Relaxed structures: Pd3Cu

One point defect at a time was put into Pd3Cu: Pd-on-Cu antisite; Pd vacancy (site 1 of 2); C interstitial. The perfect cell has 32 atoms. Its lattice was held, and the atoms relaxed.

Pd3Cu (I4/mmm), relaxed in PBEsol (VASP):
{"group": "I4/mmm", "cell": {"a": 3.789, "c": 7.709}, "sites": [["Cu", "2a", 0, 0, 0], ["Pd", "2b", 0, 0, 0.5], ["Pd", "4d", 0, 0.5, 0.25]]}

A neutral Pd-on-Cu antisite in Pd3Cu (I4/mmm), 32-atom cell, relaxed in PBEsol (VASP):
{"group": "P4/mmm", "cell": {"a": 7.577, "c": 7.709}, "sites": [["Cu", "1c", 0.5, 0.5, 0], ["Cu", "2f", 0, 0.5, 0], ["Cu", "4k", 0.2504, 0.2504, 0.5], ["Pd", "1a", 0, 0, 0], ["Pd", "1b", 0, 0, 0.5], ["Pd", "1d", 0.5, 0.5, 0.5], ["Pd", "2e", 0, 0.5, 0.5], ["Pd", "4j", 0.2529, 0.2529, 0], ["Pd", "8s", 0, 0.2523, 0.2525], ["Pd", "8t", 0.251, 0.5, 0.2507]]}

A neutral Pd vacancy (site 1 of 2) in Pd3Cu (I4/mmm), 32-atom cell, relaxed in PBEsol (VASP):
{"group": "P-4m2", "cell": {"a": 7.577, "c": 7.709}, "sites": [["Cu", "4j", 0, 0.2517, 0.7515], ["Cu", "4k", 0.249, 0.5, 0.2491], ["Pd", "1a", 0, 0, 0], ["Pd", "1c", 0.5, 0.5, 0.5], ["Pd", "1d", 0, 0, 0.5], ["Pd", "2g", 0, 0.5, 0.5042], ["Pd", "2g", 0, 0.5, 0.9976], ["Pd", "4h", 0.2547, 0.2547, 0], ["Pd", "4i", 0.2504, 0.2504, 0.5], ["Pd", "4j", 0, 0.2508, 0.2488], ["Pd", "4k", 0.2594, 0.5, 0.7549]]}

A neutral C interstitial in Pd3Cu (I4/mmm), 32-atom cell, relaxed in PBEsol (VASP):
{"group": "P4mm", "cell": {"a": 7.577, "c": 7.709}, "sites": [["C", "1b", 0.5, 0.5, 0.2474], ["Cu", "1a", 0, 0, 0.5016], ["Cu", "1b", 0.5, 0.5, 0.5069], ["Cu", "2c", 0, 0.5, 0.5028], ["Cu", "4d", 0.2484, 0.2484, 0.9971], ["Pd", "1a", 0, 0, 0.9991], ["Pd", "1b", 0.5, 0.5, 0.993], ["Pd", "2c", 0, 0.5, 0.9979], ["Pd", "4d", 0.2452, 0.2452, 0.5022], ["Pd", "4e", 0, 0.2466, 0.2491], ["Pd", "4e", 0, 0.2497, 0.7522], ["Pd", "4f", 0.2399, 0.5, 0.253], ["Pd", "4f", 0.2486, 0.5, 0.7466]]}
